Relaxed structures: W2Mo2S5Se3

Shear strain was applied to W2Mo2S5Se3 between [001] and [010]. The strain is the decrease of the right angle between them, in hundredths of a radian. Indices refer to the conventional cell of the ordered crystal (Cm). Only the atoms relaxed in the strained cells.

W2Mo2S5Se3 (Cm), +2.25% shear strain between [001] and [010], relaxed in PBE+D3(BJ) (VASP):
12
Lattice="0.036 3.2021 0 -5.5366 -0.0623 0 2.6633 -1.5708 12.4093" pbc="T T T"
S -3.687 -0.05 1.489
S -0.905 1.578 1.517
Mo -4.573 1.548 3.049
W -1.864 -0.025 3.05
S -3.691 -0.05 4.604
Se -0.893 1.579 4.768
Se -1.946 -0.008 7.632
S 0.858 1.618 7.766
Mo 1.721 0.02 9.331
W -0.956 1.595 9.328
S 0.854 1.618 10.894
Se -1.94 -0.008 11.028

W2Mo2S5Se3 (Cm), +4.5% shear strain between [001] and [010], relaxed in PBE+D3(BJ) (VASP):
12
Lattice="0.072 3.2021 0 -5.5366 -0.1246 0 2.6452 -1.5407 12.4093" pbc="T T T"
S -3.684 -0.105 1.489
S -0.885 1.55 1.517
W -1.862 -0.054 3.05
Mo -4.554 1.49 3.049
S -3.689 -0.105 4.604
Se -0.873 1.551 4.768
Se -1.948 -0.012 7.632
S 0.873 1.641 7.767
Mo 1.719 0.044 9.331
W -0.94 1.593 9.328
S 0.869 1.64 10.893
Se -1.942 -0.012 11.028

W2Mo2S5Se3 (Cm), +6.75% shear strain between [001] and [010], relaxed in PBE+D3(BJ) (VASP):
12
Lattice="0.108 3.2021 0 -5.5366 -0.1869 0 2.6272 -1.5105 12.4093" pbc="T T T"
S -3.681 -0.158 1.489
S -0.864 1.525 1.517
W -1.86 -0.081 3.05
Mo -4.534 1.434 3.048
S -3.685 -0.157 4.603
Se -0.853 1.527 4.768
Se -1.95 -0.019 7.632
S 0.888 1.66 7.768
Mo 1.718 0.066 9.331
W -0.925 1.589 9.328
S 0.884 1.659 10.892
Se -1.945 -0.018 11.029
